Relaxed structures: MgYAg

In MgYAg, one Ag atom in 9 (9-fold site) was replaced by Cu, Ga or Au. All runs used one cell of 27 atoms, in which the atoms and the lattice relaxed.

Cu substituting for Ag (9-fold site) in MgYAg (P31m), 1 in 9, relaxed in r2SCAN:
{"group": "R3", "cell": {"a": 13.138, "c": 12.589}, "sites": [["Ag", "3a", 0, 0, 0.0003], ["Ag", "3a", 0, 0, 0.6669], ["Ag", "9b", 0.0004, 0.667, 0.5], ["Ag", "9b", 0.0013, 0.3334, 0.6668], ["Cu", "3a", 0, 0, 0.3332], ["Mg", "9b", 0.1627, 0.7485, 0.667], ["Mg", "9b", 0.163, 0.7477, 0.0005], ["Mg", "9b", 0.1633, 0.7475, 0.3325], ["Y", "9b", 0.0563, 0.1913, 0.4946], ["Y", "9b", 0.0572, 0.1916, 0.1714], ["Y", "9b", 0.0574, 0.1956, 0.8337]]}

Cu substituting for Ag (9-fold site) in MgYAg (P31m), 1 in 9, relaxed in PBEsol:
{"group": "R3", "cell": {"a": 13.039, "c": 12.39}, "sites": [["Ag", "3a", 0, 0, 0.0006], ["Ag", "3a", 0, 0, 0.3332], ["Ag", "9b", 0.0001, 0.6666, 0.5], ["Ag", "9b", 0.0009, 0.3335, 0.0001], ["Cu", "3a", 0, 0, 0.6667], ["Mg", "9b", 0.1639, 0.7492, 0.0001], ["Mg", "9b", 0.1644, 0.7482, 0.3338], ["Mg", "9b", 0.1644, 0.7484, 0.6661], ["Y", "9b", 0.0561, 0.1911, 0.8287], ["Y", "9b", 0.0569, 0.1914, 0.5042], ["Y", "9b", 0.0575, 0.1958, 0.167]]}

Ga substituting for Ag (9-fold site) in MgYAg (P31m), 1 in 9, relaxed in r2SCAN:
{"group": "R3", "cell": {"a": 13.164, "c": 12.618}, "sites": [["Ag", "3a", 0, 0, 0.0056], ["Ag", "3a", 0, 0, 0.3276], ["Ag", "9b", 0.0002, 0.3318, 0.6667], ["Ag", "9b", 0.001, 0.6647, 0.1666], ["Ga", "3a", 0, 0, 0.6674], ["Mg", "9b", 0.1618, 0.7474, 0.9981], ["Mg", "9b", 0.1618, 0.7489, 0.6685], ["Mg", "9b", 0.1648, 0.7467, 0.3334], ["Y", "9b", 0.0564, 0.1926, 0.4982], ["Y", "9b", 0.0564, 0.1923, 0.8351], ["Y", "9b", 0.0586, 0.1987, 0.1666]]}

Ga substituting for Ag (9-fold site) in MgYAg (P31m), 1 in 9, relaxed in PBEsol:
{"group": "R3", "cell": {"a": 13.025, "c": 12.496}, "sites": [["Ag", "3a", 0, 0, 0.0049], ["Ag", "3a", 0, 0, 0.3283], ["Ag", "9b", 0.0001, 0.3319, 0.6667], ["Ag", "9b", 0.0011, 0.6651, 0.1666], ["Ga", "3a", 0, 0, 0.6675], ["Mg", "9b", 0.1629, 0.748, 0.9982], ["Mg", "9b", 0.1629, 0.7496, 0.6682], ["Mg", "9b", 0.1657, 0.7473, 0.3335], ["Y", "9b", 0.0564, 0.1928, 0.498], ["Y", "9b", 0.0566, 0.1925, 0.8352], ["Y", "9b", 0.0584, 0.1985, 0.1666]]}

Au substituting for Ag (9-fold site) in MgYAg (P31m), 1 in 9, relaxed in r2SCAN:
{"group": "R3", "cell": {"a": 13.19, "c": 12.564}, "sites": [["Ag", "3a", 0, 0, 0.0001], ["Ag", "3a", 0, 0, 0.6669], ["Ag", "9b", 0.0003, 0.6669, 0.5], ["Ag", "9b", 0.0017, 0.3335, 0.6668], ["Au", "3a", 0, 0, 0.3334], ["Mg", "9b", 0.1625, 0.7487, 0.0004], ["Mg", "9b", 0.1626, 0.7479, 0.6669], ["Mg", "9b", 0.1633, 0.7471, 0.3327], ["Y", "9b", 0.0572, 0.1931, 0.496], ["Y", "9b", 0.0572, 0.1954, 0.8334], ["Y", "9b", 0.0576, 0.1931, 0.1704]]}

Au substituting for Ag (9-fold site) in MgYAg (P31m), 1 in 9, relaxed in PBEsol:
{"group": "R3", "cell": {"a": 13.069, "c": 12.407}, "sites": [["Ag", "3a", 0, 0, 0.0002], ["Ag", "3a", 0, 0, 0.3334], ["Ag", "9b", 0.0004, 0.6669, 0.8334], ["Ag", "9b", 0.0015, 0.3335, 0.0001], ["Au", "3a", 0, 0, 0.6669], ["Mg", "9b", 0.1636, 0.7493, 0.3337], ["Mg", "9b", 0.1639, 0.7486, 0.0003], ["Mg", "9b", 0.1645, 0.7479, 0.666], ["Y", "9b", 0.0572, 0.1953, 0.1666], ["Y", "9b", 0.0572, 0.1933, 0.8296], ["Y", "9b", 0.0575, 0.1932, 0.5035]]}
